Relaxed structures: Ge5SiN8

One point defect at a time was put into Ge5SiN8: N vacancy (next to 2 Ge and 1 Si); Ge vacancy (site 1 of 2); Ge vacancy (site 2 of 2). The perfect cell has 28 atoms. Its lattice was held, and the atoms relaxed.

A neutral N vacancy (next to 2 Ge and 1 Si) in Ge5SiN8 (I-4), 28-atom cell, spin-polarized, relaxed in PBEsol (VASP):
27
Lattice="0 -6.7118 0 0 0 -6.7697 6.7697 0 0" pbc="T T T"
Si 6.743 -3.345 -6.766
Ge 3.376 -1.714 -6.75
N 5.297 -4.32 -6.601
N 4.811 -0.58 -6.536
Ge 1.755 -5.833 -5.87
N 3.24 -2.784 -5.259
N 0.178 -2.355 -5.327
Ge 5.906 -0.837 -5.083
Ge 4.224 -4.388 -5.014
N 0.148 -6.037 -4.918
Ge 1.717 -2.503 -4.293
N 5.308 -3.96 -3.55
N 4.827 -0.981 -3.573
Ge 0.005 -5.033 -3.396
N 1.566 -4.048 -3.279
Si 3.427 -0.007 -3.321
N 1.961 -0.951 -3.243
Ge 5.071 -2.499 -2.508
N 6.586 -6.088 -1.906
N 3.555 -5.71 -1.924
Ge 2.493 -4.193 -1.692
Ge 0.884 -0.845 -1.688
N 3.538 -2.695 -1.52
N 6.582 -2.342 -1.439
Ge 5.097 -5.833 -0.862
N 1.385 -4.343 -0.227
N 1.885 -0.656 -0.172

A neutral Ge vacancy (site 1 of 2) in Ge5SiN8 (I-4), 28-atom cell, spin-polarized, relaxed in PBEsol (VASP):
27
Lattice="0 -6.7118 0 0 0 -6.7697 6.7697 0 0" pbc="T T T"
N 4.921 -0.71 -6.649
N 5.341 -4.404 -6.533
Ge 1.717 -5.905 -5.882
N 0.207 -2.352 -5.369
N 3.185 -2.754 -5.329
Ge 4.257 -4.194 -5.072
Ge 5.904 -0.864 -5.085
N 0.217 -6.105 -4.823
N 3.221 -5.678 -4.795
Ge 1.708 -2.449 -4.257
N 5.28 -3.941 -3.593
N 4.885 -0.924 -3.517
Si 3.379 -6.705 -3.384
Ge 6.747 -5.029 -3.333
N 1.926 -0.911 -3.335
N 1.457 -3.942 -3.186
Ge 5.114 -2.479 -2.486
N 3.525 -5.758 -1.885
N 6.672 -6.013 -1.809
Ge 2.494 -4.209 -1.695
N 3.506 -2.665 -1.572
N 6.609 -2.464 -1.466
Ge 5.112 -5.869 -0.886
N 1.413 -4.402 -0.195
N 1.79 -0.696 -0.13
Si 6.752 -3.385 -0.022
Ge 3.328 -1.659 -0.03

A neutral Ge vacancy (site 2 of 2) in Ge5SiN8 (I-4), 28-atom cell, spin-polarized, relaxed in PBEsol (VASP):
{"group": "P-4", "cell": {"a": 6.77, "c": 6.712}, "sites": [["Ge", "1d", 0.5, 0.5, 0.5], ["Ge", "4h", 0.1271, 0.2487, 0.3718], ["Ge", "4h", 0.2436, 0.6327, 0.1244], ["N", "4h", 0.0183, 0.7778, 0.1453], ["N", "4h", 0.0187, 0.718, 0.6078], ["N", "4h", 0.2091, 0.4685, 0.9034], ["N", "4h", 0.2834, 0.4694, 0.3426], ["Si", "2g", 0, 0.5, 0.7521]]}
